Relaxed structures from a DFT study of interstitial W in GaN (P63mc)

They can include metastable forms and reference structures, such as a clean host or a free molecule. Learned potentials proposed many of the starting structures, and made any amorphous part.

A periodic cell (Ga36N36W, charge +5, atomic moments summing to 0.9 μB), relaxed in r2SCAN:
73
Lattice="9.5516 0 0 4.7758 8.2719 0 0 0 10.3689" pbc="T T T"
Ga 3.211 1.829 0.037
Ga 6.375 1.83 0.038
Ga 4.791 4.533 0.014
Ga 7.976 4.553 0.006
Ga 11.158 4.554 0.003
Ga 9.569 7.359 0.001
W 9.57 0.443 0.992
N 7.962 4.615 1.948
N 11.166 4.614 1.947
N 9.563 7.387 1.942
N 6.265 7.479 1.882
N 12.866 7.473 1.875
N 3.219 1.87 1.975
N 6.359 1.872 1.977
N 4.789 4.602 1.952
N 9.568 1.85 2.106
Ga 4.788 0.943 2.627
Ga 3.209 3.702 2.622
Ga 6.367 3.704 2.623
Ga 8 6.446 2.576
Ga 11.122 6.444 2.577
Ga 9.563 3.81 2.655
Ga 4.787 6.351 2.682
Ga 1.853 0.949 2.847
Ga 7.725 0.948 2.847
N 7.961 6.473 4.497
N 11.175 6.473 4.496
N 4.792 0.943 4.562
N 3.21 3.682 4.551
N 6.374 3.683 4.553
N 9.567 3.707 4.576
N 4.792 6.437 4.58
N 1.612 0.937 4.696
N 7.971 0.937 4.696
Ga 7.938 4.63 5.145
Ga 11.197 4.63 5.145
Ga 9.567 1.895 5.232
Ga 4.791 4.585 5.218
Ga 6.385 7.324 5.216
Ga 12.751 7.324 5.218
Ga 9.569 7.378 5.163
Ga 3.248 1.884 5.257
Ga 6.335 1.885 5.258
N 7.916 4.619 7.075
N 11.206 4.617 7.076
N 9.564 7.362 7.108
N 3.209 1.838 7.194
N 6.365 1.84 7.197
N 4.786 4.569 7.162
N 6.378 7.314 7.165
N 12.754 7.313 7.166
N 9.562 1.864 7.299
Ga 9.56 3.89 7.614
Ga 1.679 0.852 7.67
Ga 7.895 0.851 7.673
Ga 8.006 6.422 7.721
Ga 11.124 6.422 7.722
Ga 4.787 0.902 7.812
Ga 3.195 3.679 7.798
Ga 6.377 3.681 7.799
Ga 4.791 6.385 7.759
Ga 9.566 2.017 9.368
N 9.565 3.819 9.603
N 3.184 3.643 9.748
N 6.399 3.644 9.75
N 4.794 6.408 9.747
N 8.064 6.364 9.679
N 11.076 6.368 9.68
N 1.522 0.851 9.847
N 4.794 0.911 9.758
N 8.062 0.851 9.848
Ga 6.509 7.153 10.196
Ga 12.63 7.153 10.201
